Relaxed structures: HfSnSe4

In HfSnSe4, one Se atom in 16 (next to 3 Hf) was replaced by S or Cl. All runs used one cell of 24 atoms, in which the atoms and the lattice relaxed.

S substituting for Se (next to 3 Hf) in HfSnSe4 (P-3m1), 1 in 16, relaxed in PBE+D3(BJ) (VASP):
{"group": "P3m1", "cell": {"a": 7.538, "c": 12.137}, "sites": [["Hf", "1c", "2/3", "1/3", 0.4989], ["Hf", "3d", 0.1652, 0.3305, 0.4981], ["S", "1a", 0, 0, 0.3861], ["Se", "1a", 0, 0, 0.8664], ["Se", "1b", "1/3", "2/3", 0.1324], ["Se", "1b", "1/3", "2/3", 0.6267], ["Se", "3d", 0.0005, 0.5002, 0.3701], ["Se", "3d", 0.3311, 0.1655, 0.1333], ["Se", "3d", 0.3346, 0.1673, 0.6277], ["Se", "3d", 0.5007, 0.0015, 0.8672], ["Sn", "1c", "2/3", "1/3", 0.0018], ["Sn", "3d", 0.1666, 0.3333, 0.9995]]}

Cl substituting for Se (next to 3 Hf) in HfSnSe4 (P-3m1), 1 in 16, spin-polarized, relaxed in PBE+D3(BJ) (VASP):
{"group": "P3m1", "cell": {"a": 7.519, "c": 12.166}, "sites": [["Cl", "1a", 0, 0, 0.3804], ["Hf", "1c", "2/3", "1/3", 0.4998], ["Hf", "3d", 0.1714, 0.3427, 0.5023], ["Se", "1a", 0, 0, 0.8653], ["Se", "1b", "1/3", "2/3", 0.1314], ["Se", "1b", "1/3", "2/3", 0.6328], ["Se", "3d", 0.0022, 0.5011, 0.3704], ["Se", "3d", 0.3302, 0.1651, 0.6274], ["Se", "3d", 0.3317, 0.1659, 0.1322], ["Se", "3d", 0.5007, 0.0015, 0.8659], ["Sn", "1c", "2/3", "1/3", 0.0002], ["Sn", "3d", 0.1666, 0.3333, 0.9984]]}
